CsMgZn3As3 (Pmm2)

This crystal was modelled from CsCdZn3As3 (Pmm2) by replacing Cd by Mg.

Method
The geometry is from r2SCAN (VASP, 450 eV cutoff) under symmetry constraints. Single-point runs followed with the hybrid HSE06 (VASP). Values from PBEsol (VASP) and the machine-learned potential PET-MAD-S 1.6 follow a separate relaxation.

Computing times, on virtual CPUs of a shared AMD EPYC server
Method | k-points | One run
r2SCAN (VASP) | 6×6×3 | 4 min on 1 CPU
PBEsol (VASP) | 6×6×3 | 82 s on 1 CPU
HSE06 (VASP) | 4×4×2 | 3 min on 16 CPUs
HSE06+BSE (VASP) | 7×7×3 | 27 min on 16 CPUs
PET-MAD-S 1.6 | n/a | under 1 s on 1 CPU
One run is the wall time to compute the 8-atom cell from scratch, at fixed geometry with those k-points, plus any analysis of its bands, orbitals and charges, which differs between methods. The time of a method with +BSE in its name includes its semilocal bands and screening, but not the run whose gap it borrows.

Optical values are for the mean permittivity over polarisations, from direct transitions, broadened by 0.1 eV or more, and lack excitons, local fields and phonons. They have a k-mesh of their own (12×12×6), which can leave them a few per cent off. For HSE06 they come from the transitions of r2SCAN, all moved by the difference between the direct gaps, which can jump by a few tenths of an eV where that gap changes its k-point or its bands. The onset of absorption is not the band gap. In tests on known crystals, it was typically 23% too low in PBEsol and 8% too low in r2SCAN, but 9% too high with the hybrid HSE06. In tests on transparent crystals, the index at 589 nm was typically 11% too high in PBEsol and 6% too high in r2SCAN, and 3 or 4% off with the hybrid HSE06. In tests on known crystals, the index and extinction at 193 nm were typically 0.1 off, and at times 0.6. A method whose gap is too narrow can find absorption in a crystal that is really transparent at that wavelength.

Structure
The crystal is orthorhombic (Pmm2). Its primitive cell in extended XYZ format, in Å:
8
Lattice="4.1977 0 0 0 4.2807 0 0 0 10.7177" pbc="T T T"
Zn 0 2.14 3.721
Zn 0 2.14 7.069
Zn 2.099 0 7.06
As 0 0 5.445
As 2.099 2.14 2.375
As 2.099 2.14 8.396
Mg 2.099 0 3.801
Cs 0 0 0.017

Stability
At 0 K, PBEsol finds it unstable, with imaginary vibration at the zone centre (down to 31i cm⁻¹).

Properties
Property | r2SCAN | HSE06 | PBEsol | PET-MAD-S 1.6
Band gap (eV) | 0.60 | 1.02 | 0.20 | n/a
Formation energy (eV/atom) | −0.518 | n/a | −0.371 | −0.526
Volume per atom (Å³) | 24.07 | n/a | 23.38 | 23.99
Onset of strong absorption (10 per μm), in eV | 2.32 | 2.67 | 1.93 | n/a
Reflectance at 589 nm (%) | 33.8 | 30.9 | 41.0 | n/a
Refractive index at 589 nm | 3.75 | 3.50 | 4.43 | n/a
Extinction coefficient at 193 nm | 2.15 | 2.42 | 1.98 | n/a
Bulk modulus (GPa) | n/a | n/a | n/a | 35
Harmonic-mean electron mass (m_e) | 0.222 | n/a | n/a | n/a
Harmonic-mean hole mass (m_e) | 0.33 | n/a | n/a | n/a
Highest TO phonon at Γ (cm⁻¹) | n/a | n/a | 307 | 309

In r2SCAN the gap is direct; the valence edge is mainly As p; the conduction edge is mainly Zn s.